Computed properties of CrNbSe4 (Pmn21)

This crystal was modelled from CrTaSe4 (Pmn21; itself made from WTe2 by substitution) by replacing Ta by Nb.

The geometry is from rev-vdW-DF2 (VASP, 500 eV cutoff) under symmetry constraints. Single-point runs followed with LDA (GPAW).

Computing times, on virtual CPUs of a shared server
Method | k-points | One run
rev-vdW-DF2 (VASP) | 9×6×3 | not given
LDA (GPAW) | 9×6×3 | 3.3 min on 8 CPUs
One run is the wall time to compute the 12-atom cell from scratch, at fixed geometry with those k-points, plus any analysis of its bands, orbitals and charges, which differs between methods.

The density of states is a broadened average over interpolated bands, and can be 20% or more from the value at the Fermi level itself. The spins were started parallel, and another order may lie lower.

The crystal is orthorhombic (Pmn21). Its primitive cell in fractional coordinates:
a, b, c = 3.469, 5.91, 12.504 Å; α, β, γ = 90°, 90°, 90°
Cr 0.5 0.4121 0.0076
Cr 0 0.5879 0.5076
Se 0.5 0.741 0.8802
Se 0 0.259 0.3802
Se 0.5 0.7362 0.3794
Se 0 0.2638 0.8794
Se 0 0.9052 0.6402
Se 0.5 0.0948 0.1402
Se 0 0.5729 0.13
Se 0.5 0.4271 0.63
Nb 0.5 0.0718 0.508
Nb 0 0.9282 0.008

Formation energy (eV/atom): rev-vdW-DF2 gives −0.638
Spin moment per atom (μB): rev-vdW-DF2 gives 0.40, LDA gives 0.39
Volume per atom (Å³): rev-vdW-DF2 gives 21.36
Density of states within 0.4 eV of E_F (states/eV per atom): rev-vdW-DF2 gives 0.45, LDA gives 0.50

It has no band gap in rev-vdW-DF2, and the states at the Fermi level are mainly Cr d, Se p and Nb d.